CaPd2As4 (I4/mmm)

This crystal was built from BaPd2P4 (I4/mmm) by replacing Ba by Ca, then replacing P by As.

How was it computed?
r2SCAN: meta-GGA DFT (our DFT code), gave the structure
HSE06: hybrid DFT (our DFT code), relaxed for itself
PBEsol: plane-wave DFT (our DFT code), relaxed for itself
PET-MAD-S 1.6: machine-learned potential, relaxed for itself

Computing times, on virtual CPUs of a shared AMD EPYC server
Method | k-points | One run
r2SCAN (our DFT code) | 8×8×8 | 74 s on 1 CPU
PBEsol (our DFT code) | 8×8×8 | 51 s on 1 CPU
revTPSS (VASP) | 8×8×8 | not given
HSE06 (our DFT code) | 8×8×8 | 42 s on 12 CPUs
PET-MAD-S 1.6 | n/a | under 1 s on 1 CPU
PBEsol+DMFT (w2dynamics) | 8×8×8 | not given
One run is the wall time to compute the 7-atom cell from scratch, at fixed geometry with those k-points, plus any analysis of its bands, orbitals and charges, which differs between methods. DMFT's k-points and times are for primitive cells, which can have fewer atoms, and one run covers its bands and all the iterations of its loop.

A machine-learned potential finds that this structure, once disturbed, distorts and gains at least 31 meV per atom. HSE06 tends to make a metal's bands too wide and its moments too large, so a GGA is often nearer to measurement. The density of states is a broadened average over interpolated bands, and can be 20% or more from the value at the Fermi level itself.

Where are the atoms?
The crystal is tetragonal (I4/mmm). Its primitive cell in fractional coordinates:
a, b, c = 6.04, 6.04, 6.04 Å; α, β, γ = 101.83°, 101.83°, 126.15°
As 0.5 0.2735 0.7735
As 0.5 0.7265 0.2265
As 0.2735 0.5 0.7735
As 0.7265 0.5 0.2265
Pd 0.75 0.25 0.5
Pd 0.25 0.75 0.5
Ca 0 0 0

What does the calculation predict?
Property | r2SCAN | HSE06 | PBEsol | PET-MAD-S 1.6
Formation energy (eV/atom) | −0.420 | −0.475 | −0.352 | −0.387
Volume per atom (Å³) | 22.66 | 22.52 | 22.26 | 22.63
Density of states within 0.4 eV of E_F (states/eV per atom) | 0.29 | 0.17 | 0.35 | n/a

It has no band gap in r2SCAN, and the states at the Fermi level are mainly As p and Pd d. It has none in HSE06 either. Dynamical mean-field theory (PBEsol+DMFT in w2dynamics; U = 5.1 eV and J = 0.7 eV on Pd d; a static U of 2 eV on As p) describes the paramagnet at 600 K. Such results depend on U and J, and some true Mott insulators stay metals. The paramagnet is a Fermi liquid. It has a mass enhancement of 1.0 and no large unscreened d moment.

What is known of its stability?
At 0 K, r2SCAN finds no imaginary vibration at the zone centre, though PBEsol finds a vibration that is very soft or unstable.